Relaxed structures: HfSiO4

Biaxial strain was applied to HfSiO4 in the (001) plane. Positive strain is tensile. Indices refer to the conventional cell of the ordered crystal (Cmmm). The atoms and the rest of the lattice relaxed, so that the only stress is the imposed one.

HfSiO4 (Cmmm), -1.2% biaxial strain in the (001) plane, relaxed in PBE (Quantum ESPRESSO):
{"group": "Cmmm", "cell": {"a": 6.301, "b": 6.5, "c": 3.004}, "sites": [["Hf", "2a", 0, 0, 0], ["O", "4h", 0.2214, 0, 0.5], ["O", "4i", 0, 0.3212, 0], ["Si", "2c", 0, 0.5, 0.5]]}

HfSiO4 (Cmmm), +1.2% biaxial strain in the (001) plane, relaxed in PBE (Quantum ESPRESSO):
{"group": "Cmmm", "cell": {"a": 6.454, "b": 6.658, "c": 2.958}, "sites": [["Hf", "2a", 0, 0, 0], ["O", "4h", 0.2207, 0, 0.5], ["O", "4i", 0, 0.3224, 0], ["Si", "2c", 0, 0.5, 0.5]]}

HfSiO4 (Cmmm), +2.4% biaxial strain in the (001) plane, relaxed in PBE (Quantum ESPRESSO):
{"group": "Cmmm", "cell": {"a": 6.53, "b": 6.737, "c": 2.939}, "sites": [["Hf", "2a", 0, 0, 0], ["O", "4h", 0.2199, 0, 0.5], ["O", "4i", 0, 0.3235, 0], ["Si", "2c", 0, 0.5, 0.5]]}

HfSiO4 (Cmmm), +2.4% biaxial strain in the (001) plane, other dimensions held, relaxed in PBE (Quantum ESPRESSO):
{"group": "Cmmm", "cell": {"a": 6.53, "b": 6.737, "c": 2.98}, "sites": [["Hf", "2a", 0, 0, 0], ["O", "4h", 0.2192, 0, 0.5], ["O", "4i", 0, 0.3233, 0], ["Si", "2c", 0, 0.5, 0.5]]}
